Relaxed structures: LiIO3

One point defect at a time was put into LiIO3: Li vacancy; I vacancy; H interstitial. The perfect cell has 30 atoms. Its lattice was held, and the atoms relaxed.

LiIO3 (P3), relaxed in r2SCAN (VASP):
{"group": "P3", "cell": {"a": 5.46, "c": 5.109}, "sites": [["I", "1b", "1/3", "2/3", 0.9957], ["I", "1c", "2/3", "1/3", 0.496], ["Li", "1a", 0, 0, 0.4211], ["Li", "1a", 0, 0, 0.9228], ["O", "3d", 0.0947, 0.3407, 0.1638], ["O", "3d", 0.3406, 0.246, 0.664]]}

LiIO3 (started in P3), relaxed in PBEsol (VASP):
{"group": "P6_3", "cell": {"a": 5.404, "c": 5.062}, "sites": [["I", "2b", "1/3", "2/3", 0.9916], ["Li", "2a", 0, 0, 0.4229], ["O", "6c", 0.0771, 0.3398, 0.165]]}

A neutral Li vacancy in LiIO3 (P3), 30-atom cell, relaxed in r2SCAN (VASP):
{"group": "R3", "cell": {"a": 9.457, "c": 15.328}, "sites": [["I", "9b", 0.0017, 0.3385, 0.6671], ["I", "9b", 0.0052, 0.6712, 0.5023], ["Li", "3a", 0, 0, 0.1637], ["Li", "3a", 0, 0, 0.3554], ["Li", "3a", 0, 0, 0.5273], ["Li", "3a", 0, 0, 0.701], ["Li", "3a", 0, 0, 0.8804], ["O", "9b", 0.0619, 0.2028, 0.616], ["O", "9b", 0.0689, 0.206, 0.282], ["O", "9b", 0.0707, 0.2169, 0.9351], ["O", "9b", 0.1836, 0.7286, 0.7774], ["O", "9b", 0.1941, 0.726, 0.1152], ["O", "9b", 0.1988, 0.7386, 0.4474]]}

A neutral Li vacancy in LiIO3 (P3), 30-atom cell, relaxed in PBEsol (VASP):
{"group": "R3", "cell": {"a": 9.36, "c": 15.186}, "sites": [["I", "9b", 0.0013, 0.3383, 0.6686], ["I", "9b", 0.0044, 0.6705, 0.5034], ["Li", "3a", 0, 0, 0.1649], ["Li", "3a", 0, 0, 0.3542], ["Li", "3a", 0, 0, 0.5271], ["Li", "3a", 0, 0, 0.7014], ["Li", "3a", 0, 0, 0.8821], ["O", "9b", 0.0709, 0.2073, 0.6149], ["O", "9b", 0.0766, 0.2097, 0.2806], ["O", "9b", 0.081, 0.2205, 0.9368], ["O", "9b", 0.1894, 0.7387, 0.7768], ["O", "9b", 0.1988, 0.7358, 0.1135], ["O", "9b", 0.2037, 0.7475, 0.4473]]}

A neutral I vacancy in LiIO3 (P3), 30-atom cell, spin-polarized, relaxed in r2SCAN (VASP):
{"group": "R3", "cell": {"a": 9.457, "c": 15.328}, "sites": [["I", "3a", 0, 0, 0.4961], ["I", "3a", 0, 0, 0.8248], ["I", "9b", 0.0023, 0.6779, 0.0092], ["Li", "9b", 0.0032, 0.3137, 0.6868], ["Li", "9b", 0.1488, 0.4413, 0.8673], ["O", "9b", 0.055, 0.5239, 0.6188], ["O", "9b", 0.0644, 0.5489, 0.2795], ["O", "9b", 0.0756, 0.5469, 0.9622], ["O", "9b", 0.1656, 0.7324, 0.762], ["O", "9b", 0.1958, 0.0836, 0.7689], ["O", "9b", 0.2006, 0.0992, 0.4421]]}

A neutral I vacancy in LiIO3 (P3), 30-atom cell, spin-polarized, relaxed in PBEsol (VASP):
{"group": "R3", "cell": {"a": 9.36, "c": 15.186}, "sites": [["I", "3a", 0, 0, 0.4975], ["I", "3a", 0, 0, 0.8291], ["I", "9b", 0.007, 0.6705, 0.6768], ["Li", "9b", 0.0087, 0.3234, 0.6885], ["Li", "9b", 0.1555, 0.4427, 0.8692], ["O", "9b", 0.0614, 0.5337, 0.6162], ["O", "9b", 0.0779, 0.5434, 0.9616], ["O", "9b", 0.0803, 0.5543, 0.2784], ["O", "9b", 0.1771, 0.7467, 0.7586], ["O", "9b", 0.2005, 0.0922, 0.771], ["O", "9b", 0.2055, 0.1091, 0.4414]]}

A neutral H interstitial in LiIO3 (P3), 30-atom cell, relaxed in r2SCAN (VASP):
31
Lattice="-5.1095 5.4602 0 -5.1095 -2.7301 -4.7287 -5.1095 -2.7301 4.7287" pbc="T T T"
I -10.215 -0.019 -3.11
O -8.513 3.146 -3.089
I -4.967 0.154 -2.947
O -6.011 -0.48 -1.577
O -11.069 -0.411 -1.564
I -7.64 -2.712 -1.544
I -7.662 2.721 -1.547
O -8.587 -4.224 -1.152
O -8.543 1.192 -1.121
O -3.417 1.252 -1.032
H -10.414 -3.726 -0.562
O -8.494 -1.596 -0.394
O -3.409 -1.58 -0.441
Li -12.408 0.025 0.032
Li -9.851 -0.011 0.029
Li -2.168 0.029 -0.04
O -11.161 -3.871 0.052
Li -14.949 -0.143 0.082
Li -7.318 0.008 0.073
Li -4.737 -0.026 0.125
O -11.092 1.603 0.404
O -5.979 1.565 0.517
O -11.1 -1.177 1.201
O -5.975 4.247 1.194
O -5.941 -1.225 1.251
O -3.36 0.472 1.639
I -10.2 2.661 1.573
O -8.609 0.401 1.671
O -11.05 2.166 3.094
I -7.66 0.035 3.2
O -8.491 1.168 4.345

A neutral H interstitial in LiIO3 (P3), 30-atom cell, relaxed in PBEsol (VASP):
31
Lattice="-5.062 5.4042 0 -5.062 -2.7021 -4.6801 -5.062 -2.7021 4.6801" pbc="T T T"
O -10.976 1.563 -3.43
I -10.09 -0.006 -3.074
O -8.439 3.215 -3.053
I -4.922 0.102 -2.916
I -7.557 -2.685 -1.519
O -5.972 -0.583 -1.548
O -10.975 -0.468 -1.54
I -7.564 2.694 -1.525
O -8.565 -4.21 -1.187
O -8.467 1.131 -1.192
O -3.377 1.18 -1.131
H -10.278 -3.673 -0.62
O -8.426 -1.617 -0.303
O -3.38 -1.608 -0.346
O -11.076 -3.763 -0.027
Li -12.289 0.017 0.047
Li -9.769 -0.02 0.04
Li -2.137 0.025 -0.038
Li -14.792 -0.154 0.059
Li -7.25 0.013 0.062
Li -4.69 -0.034 0.125
O -11.003 1.62 0.342
O -5.921 1.594 0.439
O -5.901 -1.171 1.304
O -11.005 -1.135 1.287
O -8.563 0.495 1.633
O -3.336 0.553 1.623
I -10.087 2.634 1.564
I -7.56 0.04 3.141
O -10.95 2.072 3.081
O -8.404 1.101 4.383
